Computed properties of Sc2BrCl5 (P1)

This crystal was derived from ScBr3 (R-3) by replacing 83.3% of the Br by Cl in an ordered pattern.

Method
Structure relaxed by r2SCAN+D3(BJ) in our DFT code. Also run on that structure: G0W0@HSE06 (VASP). Relaxed separately: rVV10 (our DFT code).

Computing times, on virtual CPUs of a shared AMD EPYC server
Method | k-points | One run
r2SCAN+D3(BJ) (our DFT code) | 5×5×5 | 74 s on 1 CPU
rVV10 (our DFT code) | 5×5×5 | 70 s on 1 CPU
r2SCAN (VASP) | 5×5×5 | not given
HSE06+D3 (VASP) | 2×2×2 | not given
G0W0@HSE06 (VASP) | 2×2×2 | not given
evGW@r2SCAN (VASP) | 2×2×2 | not given
One run is the wall time to compute the 8-atom cell from scratch, at fixed geometry with those k-points, plus any analysis of its bands, orbitals and charges, which differs between methods. Semilocal runs correct the energies, forces and stresses of HSE06+D3 (VASP) for a coarse k-mesh, and a single run's time leaves them out.

The G0W0@HSE06 gap is rough, as its basis and k-mesh aren't fully converged. The formation energy's elemental references include the Br2 molecule.

Properties
Band gap (eV): r2SCAN+D3(BJ) gives 3.78, G0W0@HSE06 gives 6.64, rVV10 gives 3.15
Formation energy (eV/atom): r2SCAN+D3(BJ) gives −2.450, rVV10 gives −2.296
Volume per atom (Å³): r2SCAN+D3(BJ) gives 26.60, rVV10 gives 26.53
Bulk modulus (GPa): rVV10 gives 17

In r2SCAN+D3(BJ) the gap is indirect; the valence edge is mainly Br p and Cl p; the conduction edge is mainly Sc d. evGW@r2SCAN tends to overestimate gaps. The self-consistent evGW@r2SCAN in the program VASP gives a band gap of 7.67 eV.

Stability
At 0 K, r2SCAN+D3(BJ) finds no imaginary vibration at the zone centre.

Structure
The crystal is triclinic (P1). Its primitive cell in extended XYZ format, in Å:
8
Lattice="3.1802 1.8154 5.9675 -3.1857 1.8239 5.9678 0.0046 -3.7696 6.0083" pbc="T T T"
Sc -0.014 -0.122 14.973
Sc -0.016 -0.011 3.005
Cl 2.291 -0.061 10.375
Cl -1.146 -2.065 10.416
Cl 1.112 1.918 7.572
Cl -1.168 1.97 10.398
Cl 1.125 -2.074 7.597
Br -2.188 -0.076 7.439